Computed properties of Ti3Nb3C4 (P-3m1)

The starting structure is that of Ti3C2 (P6_3/mmc), with 1/2 of the Ti replaced by Nb in one ordered arrangement.

Method
The geometry is from r2SCAN (VASP, 520 eV cutoff) under symmetry constraints. Values from PBEsol (Quantum ESPRESSO) and the machine-learned potential MACE-MPA-0 follow a separate relaxation.

Computing times, on virtual CPUs of a shared server
Method | k-points | One run
r2SCAN (VASP) | 12×12×2 | not given
r2SCAN (GPAW) | 12×12×2 | not given
PBEsol (Quantum ESPRESSO) | 12×12×2 | 4.4 min on 8 CPUs
TPSS (Quantum ESPRESSO) | 12×12×2 | 13 min on 8 CPUs
MACE-MPA-0 | n/a | under 1 s on 1 CPU
One run is the wall time to compute the 10-atom cell from scratch, at fixed geometry with those k-points, plus any analysis of its bands, orbitals and charges, which differs between methods.

A machine-learned potential finds that this structure, once disturbed, distorts and gains at least 93 meV per atom. The density of states is a broadened average over interpolated bands, and can be 20% or more from the value at the Fermi level itself. The formation energy's elemental references include diamond-cubic C.

Structure
The crystal is trigonal, P-3m1 (No. 164), with a = 3.103 Å, c = 15.390 Å. Its sites are C 2d (1/3, 2/3, 0.0842), 2d (1/3, 2/3, 0.4125); Ti 2d (2/3, 1/3, 0.1525), 1a (0, 0, 0); Nb 2d (2/3, 1/3, 0.3354), 1b (0, 0, 1/2).

Properties
Method | Formation energy (eV/atom) | Volume per atom (Å³) | Density of states at E_F (states/eV per atom)
r2SCAN | −0.662 | 12.83 | 0.43
PBEsol | −0.597 | 12.51 | 0.43
MACE-MPA-0 | −0.548 | 13.06 | n/a

It has no band gap in r2SCAN, and the states at the Fermi level are mainly Ti d and Nb d.

Stability
At 0 K, MACE-MPA-0 finds it unstable against strain.